Relaxed structures: Zr3C

In Zr3C, every C atom was replaced by N, S or Se. Each began in the structure of Zr3C, and the atoms and the lattice relaxed within its symmetry.

Zr3N (P6322), held on the lattice of Zr3C, relaxed in PBE (Quantum ESPRESSO):
{"group": "P6_322", "cell": {"a": 5.741, "c": 5.342}, "sites": [["N", "2c", "1/3", "2/3", 0.25], ["Zr", "6g", 0, 0.3517, 0]]}
